Relaxed structures: SrAl2O4

In SrAl2O4, every Al atom was replaced by Sc or In. Each began in the structure of SrAl2O4, and the atoms and the lattice relaxed within its symmetry.

SrAl2O4 (Ama2), relaxed in r2SCAN (our DFT code):
{"group": "Ama2", "cell": {"a": 8.49, "b": 8.859, "c": 5.127}, "sites": [["Al", "8c", 0.054, 0.3256, 0.0347], ["O", "4a", 0, 0, 0.6678], ["O", "4b", 0.25, 0.2966, 0.1267], ["O", "8c", 0.0449, 0.3226, 0.6926], ["Sr", "4b", 0.25, 0.4958, 0.5011]]}

SrAl2O4 (Ama2), relaxed in r2SCAN+rVV10 (our DFT code):
{"group": "Ama2", "cell": {"a": 8.452, "b": 8.841, "c": 5.105}, "sites": [["Al", "8c", 0.0538, 0.3255, 0.0345], ["O", "4a", 0, 0, 0.6689], ["O", "4b", 0.25, 0.2957, 0.1287], ["O", "8c", 0.0456, 0.3234, 0.6912], ["Sr", "4b", 0.25, 0.4974, 0.5012]]}

SrAl2O4 (Ama2), relaxed in MS1 (VASP):
{"group": "Ama2", "cell": {"a": 8.545, "b": 8.897, "c": 5.166}, "sites": [["Al", "8c", 0.0542, 0.3257, 0.0348], ["O", "4a", 0, 0, 0.6658], ["O", "4b", 0.25, 0.2978, 0.1235], ["O", "8c", 0.0437, 0.3215, 0.6947], ["Sr", "4b", 0.25, 0.4939, 0.5019]]}

SrSc2O4 (Ama2), relaxed in r2SCAN (our DFT code):
{"group": "Ama2", "cell": {"a": 8.751, "b": 9.471, "c": 5.74}, "sites": [["O", "4a", 0, 0, 0.6928], ["O", "4b", 0.25, 0.2806, 0.1567], ["O", "8c", 0.0652, 0.3321, 0.6834], ["Sc", "8c", 0.047, 0.3214, 0.0279], ["Sr", "4b", 0.25, 0.479, 0.4782]]}

SrSc2O4 (Ama2), relaxed in r2SCAN+rVV10 (our DFT code):
{"group": "Ama2", "cell": {"a": 8.674, "b": 9.402, "c": 5.723}, "sites": [["O", "4a", 0, 0, 0.6952], ["O", "4b", 0.25, 0.2767, 0.1569], ["O", "8c", 0.0663, 0.3337, 0.6827], ["Sc", "8c", 0.0462, 0.321, 0.0271], ["Sr", "4b", 0.25, 0.4835, 0.4788]]}

SrSc2O4 (Ama2), relaxed in MS1 (VASP):
{"group": "Ama2", "cell": {"a": 8.892, "b": 9.607, "c": 5.794}, "sites": [["O", "4a", 0, 0, 0.6911], ["O", "4b", 0.25, 0.2839, 0.1571], ["O", "8c", 0.0647, 0.3309, 0.6838], ["Sc", "8c", 0.0474, 0.3219, 0.0284], ["Sr", "4b", 0.25, 0.4736, 0.4777]]}
